Relaxed structures: LiCo6P4

In LiCo6P4, every P atom was replaced by B, N or Bi. Each began in the structure of LiCo6P4, and the atoms and the lattice relaxed within its symmetry.

LiCo6B4 (P-6m2), spin-polarized, relaxed in PBEsol (SIESTA) (doubtful):
{"group": "P-6m2", "cell": {"a": 6.497, "c": 2.536}, "sites": [["B", "1c", "1/3", "2/3", 0], ["B", "3k", 0.3426, 0.1713, 0.5], ["Co", "3j", 0.5432, 0.0864, 0], ["Co", "3k", 0.1915, 0.383, 0.5], ["Li", "1a", 0, 0, 0]]}

LiCo6N4 (P-6m2), spin-polarized, unstable to distortion according to a learned potential, relaxed in PBEsol (SIESTA) (doubtful):
{"group": "P-6m2", "cell": {"a": 6.014, "c": 2.871}, "sites": [["Co", "3j", 0.5389, 0.0777, 0], ["Co", "3k", 0.1901, 0.3802, 0.5], ["Li", "1a", 0, 0, 0], ["N", "1c", "1/3", "2/3", 0], ["N", "3k", 0.3565, 0.1782, 0.5]]}

LiCo6Bi4 (P-6m2), spin-polarized, unstable to distortion according to a learned potential, relaxed in PBEsol (SIESTA) (doubtful):
{"group": "P-6m2", "cell": {"a": 7.318, "c": 4.054}, "sites": [["Bi", "1c", "1/3", "2/3", 0], ["Bi", "3k", 0.3531, 0.1766, 0.5], ["Co", "3j", 0.5477, 0.0955, 0], ["Co", "3k", 0.2129, 0.4258, 0.5], ["Li", "1a", 0, 0, 0]]}

LiCo6B4 (P-6m2), held on the lattice of LiCo6P4, spin-polarized, relaxed in PBE (VASP):
{"group": "P-6m2", "cell": {"a": 6.535, "c": 3.33}, "sites": [["B", "1c", "1/3", "2/3", 0], ["B", "3k", 0.4572, 0.2286, 0.5], ["Co", "3j", 0.5364, 0.0728, 0], ["Co", "3k", 0.2068, 0.4135, 0.5], ["Li", "1a", 0, 0, 0]]}

LiCo6B4 (P-6m2), held on the lattice of LiCo6P4, spin-polarized, relaxed in PBEsol (SIESTA):
{"group": "P-6m2", "cell": {"a": 6.496, "c": 3.297}, "sites": [["B", "1c", "1/3", "2/3", 0], ["B", "3k", 0.4458, 0.2229, 0.5], ["Co", "3j", 0.5364, 0.0727, 0], ["Co", "3k", 0.2062, 0.4124, 0.5], ["Li", "1a", 0, 0, 0]]}
